Computed properties of TaMoVCrC2 (P4mm)

TaMoVCrC2 was built from NbMoCr2C2 (P4mm; itself made from NbCrN by substitution) by replacing 50% of the Cr by V in an ordered pattern, then replacing Nb by Ta.

Method
Structure relaxed by r2SCAN in our DFT code. Relaxed separately: the hybrid HSE06 (our DFT code), PBEsol (our DFT code) and the machine-learned potential MACE-MPA-0.

Computing times, on virtual CPUs of a shared AMD EPYC server
Method | k-points | One run
r2SCAN (our DFT code) | 11×11×5 | 44 s on 1 CPU
PBEsol (our DFT code) | 11×11×5 | 26 s on 1 CPU
LAK (VASP) | 11×11×5 | not given
HSE06 (our DFT code) | 9×9×4 | 56 s on 2 CPUs
HSEsol (our DFT code) | 9×9×4 | 50 s on 2 CPUs
MACE-MPA-0 | n/a | under 1 s on 1 CPU
PBEsol+DMFT (w2dynamics) | 18×18×8 | not given
One run is the wall time to compute the 6-atom cell from scratch, at fixed geometry with those k-points, plus any analysis of its bands, orbitals and charges, which differs between methods. DMFT's k-points and times are for primitive cells, which can have fewer atoms, and one run covers its bands and all the iterations of its loop.

The properties listed below are for a state with no moment on Cr. The formation energy's elemental references include diamond-cubic C. HSE06 tends to make a metal's bands too wide and its moments too large, so a GGA is often nearer to measurement. The density of states is a broadened average over interpolated bands, and can be 20% or more from the value at the Fermi level itself.

Structure
The crystal is tetragonal (P4mm). Its primitive cell in POSCAR format:
TaMoVCrC2
1.0
3.1017 0 0
0 3.1017 0
0 0 7.1354
C V Cr Ta Mo
2 1 1 1 1
Direct
0 0 0.149
0.5 0.5 0.8488
0 0 0.4251
0.5 0.5 0.577
0 0 0.8475
0.5 0.5 0.1527

Stability
At 0 K, r2SCAN finds no imaginary vibration at the zone centre.

Properties
Property | r2SCAN | HSE06 | PBEsol | MACE-MPA-0
Formation energy (eV/atom) | −0.298 | −0.173 | −0.317 | −0.309
Volume per atom (Å³) | 11.44 | 11.26 | 11.25 | 11.52
Bulk modulus (GPa) | n/a | 294 | 286 | 298
Density of states at E_F (states/eV per atom) | 0.50 | 0.42 | 0.52 | n/a
Shear modulus (GPa) | n/a | 185 | 167 | 147
Debye temperature from elasticity (K) | n/a | 636 | 605 | 573
Highest phonon at Γ (cm⁻¹) | 704 | 727 | 716 | 662

It has no band gap in r2SCAN, and the states at the Fermi level are mainly Cr d, Mo d and V d. It has none in HSE06 or HSEsol either. Dynamical mean-field theory (PBEsol+DMFT in w2dynamics; U = 4.5 eV and J = 0.7 eV on Cr d; U = 3.2 eV and J = 0.53 eV on Mo d; U = 4.9 eV and J = 0.64 eV on V d) describes the paramagnet at 600 K. Such results depend on U and J. The paramagnet is a Fermi liquid. It has a mass enhancement of 1.2 and no large unscreened d moment.